Relaxed structures: YbFe2

The amount of Co in YbFe2 was varied, by putting it in place of one Fe atom (site 1 of 2) in cells of 36 and 12 atoms. In each cell the atoms and the lattice relaxed.

YbFe2 (P63/mmc), spin-polarized, relaxed in PBEsol:
{"group": "P6_3/mmc", "cell": {"a": 4.956, "c": 8.089}, "sites": [["Fe", "2a", 0, 0, 0], ["Fe", "6h", 0.166, 0.332, 0.75], ["Yb", "4f", "1/3", "2/3", 0.0632]]}

Co substituting for Fe (site 1 of 2) in YbFe2 (P63/mmc), 4.17% Co, spin-polarized, relaxed in PBEsol:
{"group": "P-31m", "cell": {"a": 8.584, "c": 8.106}, "sites": [["Co", "1a", 0, 0, 0], ["Fe", "1b", 0, 0, 0.5], ["Fe", "2c", "1/3", "2/3", 0], ["Fe", "2d", "1/3", "2/3", 0.5], ["Fe", "6k", 0, 0.1661, 0.2516], ["Fe", "12l", 0.1674, 0.5009, 0.2499], ["Yb", "6k", 0, 0.3323, 0.937], ["Yb", "6k", 0, 0.3336, 0.5633]]}

Co substituting for Fe (site 1 of 2) in YbFe2 (P63/mmc), 12.5% Co, spin-polarized, relaxed in PBEsol:
{"group": "P-3m1", "cell": {"a": 4.954, "c": 8.161}, "sites": [["Co", "1a", 0, 0, 0], ["Fe", "1b", 0, 0, 0.5], ["Fe", "6i", 0.1658, 0.3316, 0.7484], ["Yb", "2d", "1/3", "2/3", 0.0627], ["Yb", "2d", "1/3", "2/3", 0.4364]]}
